Cs3SeO4F (I4/mcm)

This crystal was derived from K3SeO4F (I4/mcm) by replacing K by Cs.

Method
The geometry is from HSE06 (VASP, 520 eV cutoff) under symmetry constraints. Single-point runs followed with the hybrid CAM-B3LYP (VASP). Values from r2SCAN (VASP) and the machine-learned potential SevenNet-0 follow a separate relaxation.

Computing times, on virtual CPUs of a shared Intel Xeon server
Method | k-points | One run
HSE06 (VASP) | 2×2×2 | 6.1 min on 12 CPUs
r2SCAN (VASP) | 4×4×4 | 6 min on 8 CPUs
CAM-B3LYP (VASP) | 2×2×2 | 3.4 min on 12 CPUs
SevenNet-0 | n/a | under 1 s on 1 CPU
One run is the wall time to compute the 18-atom cell from scratch, at fixed geometry with those k-points, plus any analysis of its bands, orbitals and charges, which differs between methods. Semilocal runs correct the energies, forces and stresses of HSE06 (VASP) for a coarse k-mesh, and a single run's time leaves them out.

CAM-B3LYP is a long-range-corrected hybrid that was made for molecules, and leaves out a solid's screening. CAM-B3LYP typically makes a semiconductor's gap 2.5 eV too wide. The HSE06 k-mesh is coarse, which can put its gap about 0.1 eV off.

Structure
data_Cs3SeO4F
_symmetry_space_group_name_H-M 'I4/mcm'
_symmetry_Int_Tables_number 140
_cell_length_a 8.207
_cell_length_b 8.207
_cell_length_c 12.359
_cell_angle_alpha 90
_cell_angle_beta 90
_cell_angle_gamma 90
loop_
_atom_site_label
_atom_site_fract_x
_atom_site_fract_y
_atom_site_fract_z
O1 0.1152 0.3848 0.1721
F1 0 0 0
Cs1 0 0 0.25
Cs2 0.3063 0.1937 0
Se1 0 0.5 0.25

Se has 4 O at 1.65 Å.

Properties
Property | Method and value
Band gap (eV) | HSE06 gives 6.16, r2SCAN gives 4.94, CAM-B3LYP gives 9.29
Formation energy (eV/atom) | HSE06 gives −1.751, r2SCAN gives −1.881, SevenNet-0 gives −1.717
Volume per atom (Å³) | HSE06 gives 23.13, r2SCAN gives 22.48, SevenNet-0 gives 23.69
Bulk modulus (GPa) | SevenNet-0 gives 20
Harmonic-mean electron mass (m_e) | r2SCAN gives 0.554

In HSE06 the gap is direct; the valence edge is mainly O p.

Stability
At 0 K, SevenNet-0 finds no imaginary vibration at the zone centre.